Tetragonal Mg2Y from first principles

The starting structure is a calculated one from the Alexandria database (agm003158273).

How was it computed?
r2SCAN: meta-GGA DFT (our DFT code), gave the structure
HSE06: hybrid DFT (our DFT code), relaxed for itself

Computing times, on virtual CPUs of a shared AMD EPYC server
Method | k-points | One run
r2SCAN (our DFT code) | 12×12×12 | 33 s on 1 CPU
revTPSS (VASP) | 12×12×12 | not given
OFR2 (VASP) | 12×12×12 | not given
HSE06 (our DFT code) | 10×10×10 | 23 s on 6 CPUs
One run is the wall time to compute the 3-atom cell from scratch, at fixed geometry with those k-points, plus any analysis of its bands, orbitals and charges, which differs between methods.

The plasma energy is the unscreened one, from the bands' slopes on the Fermi surface, which was sampled on a fine grid of its own, and not on the k-mesh. It is not the plasmon's energy, which is shifted by transitions between bands. Among metals that have been measured, Drude fits to optical data mostly come within 10% of such values for simple and noble metals. They are up to about 40% lower for transition metals and their compounds, and lower still for strongly correlated ones. The mean over directions is a root mean square. The resistivity is only the part that phonons cause in a perfect, ordered crystal, by the Boltzmann equation with harmonic phonons and no thermal expansion. In tests, half of 74 compounds measured 1.1 to 2 times r2SCAN's value, or 1.2 to 2.1 times PBEsol's, in part from their defects. A quarter measured more, carbides often several times as much, and a few about a third less than was computed. The mean over directions is the inverse of the mean conductivity, and is near a polycrystal's value. HSE06 tends to make a metal's bands too wide and its moments too large, so a GGA is often nearer to measurement.

Where are the atoms?
data_Mg2Y
_symmetry_space_group_name_H-M 'I4/mmm'
_symmetry_Int_Tables_number 139
_cell_length_a 3.443
_cell_length_b 3.443
_cell_length_c 13.127
_cell_angle_alpha 90
_cell_angle_beta 90
_cell_angle_gamma 90
loop_
_atom_site_label
_atom_site_fract_x
_atom_site_fract_y
_atom_site_fract_z
Mg1 0 0 0.3232
Y1 0 0 0

What is known of its stability?
At 0 K, r2SCAN finds no imaginary vibration in a supercell of 192 atoms.

What does the calculation predict?
Property | r2SCAN | HSE06
Formation energy (eV/atom) | −0.078 | −0.079
Volume per atom (Å³) | 25.94 | 26.16
Resistivity from phonons at 300 K (mean over directions), in μΩ cm | 17.0 | n/a
Drude plasma energy (mean over directions), in eV | 4.80 | n/a

It has no band gap in r2SCAN, and the states at the Fermi level are mainly Y d. It has none in HSE06 either. PBEsol in our DFT code disagrees on the resistivity from phonons at 300 K (mean over directions), giving 22.6 μΩ cm.